Computed properties of Cd2LaNi (Cmcm)

Cd2LaNi was derived from Mg2LaNi (Cmcm) by replacing Mg by Cd.

How was it computed?
VASP relaxed the cell in r2SCAN, with PBE PAW potentials (Ni, Cd, La), a 520 eV cutoff, Gaussian smearing of 0.1 eV. That geometry also served for the hybrid HSE06 (VASP).

Computing times, on virtual CPUs of a shared Intel Xeon server
Method | k-points | One run
r2SCAN (VASP) | 9×9×4 | 4.9 min on 16 CPUs
HSE06 (VASP) | 8×8×4 | 1.8 h on 16 CPUs
One run is the wall time to compute the 8-atom cell from scratch, at fixed geometry with those k-points, plus any analysis of its bands, orbitals and charges, which differs between methods. HSE06 (VASP) takes its exact exchange from every second k-point along each axis.

The properties listed below are for a state with no moment on Ni. HSE06 tends to make a metal's bands too wide and its moments too large, so a GGA is often nearer to measurement. The density of states is a broadened average over interpolated bands, and can be 20% or more from the value at the Fermi level itself.

Where are the atoms?
data_Cd2LaNi
_symmetry_space_group_name_H-M 'Cmcm'
_symmetry_Int_Tables_number 63
_cell_length_a 4.365
_cell_length_b 9.818
_cell_length_c 8.09
_cell_angle_alpha 90
_cell_angle_beta 90
_cell_angle_gamma 90
loop_
_atom_site_label
_atom_site_fract_x
_atom_site_fract_y
_atom_site_fract_z
Cd1 0 0.652 0.0507
Ni1 0 0.2137 0.25
La1 0 0.0547 0.75

What is known of its stability?
At 0 K, the machine-learned potential PET-OMat-S finds no imaginary vibration in a supercell of 64 atoms.

What does the calculation predict?
Property | Method and value
Formation energy (eV/atom) | r2SCAN gives −0.370
Volume per atom (Å³) | r2SCAN gives 21.67
Density of states at E_F (states/eV per atom) | r2SCAN gives 0.46, HSE06 gives 0.36

It has no band gap in r2SCAN. It has none in HSE06 either. r2SCAN in the program GPAW has no result, as it didn't converge within the allowed steps. PBEsol in the program GPAW has no result, as it didn't converge within the allowed steps.

What has been measured?
The measured lattice constant a is 4.272 Å (Doğan et al., 2005), while r2SCAN gives 4.365 Å. The measured lattice constant c is 8.165 Å (Doğan et al., 2005), while r2SCAN gives 8.090 Å. The measured lattice constant b is 9.948 Å (Doğan et al., 2005), while r2SCAN gives 9.818 Å. The measured volume per atom is 21.69 Å³ (Doğan et al., 2005), while r2SCAN gives 21.67 Å³.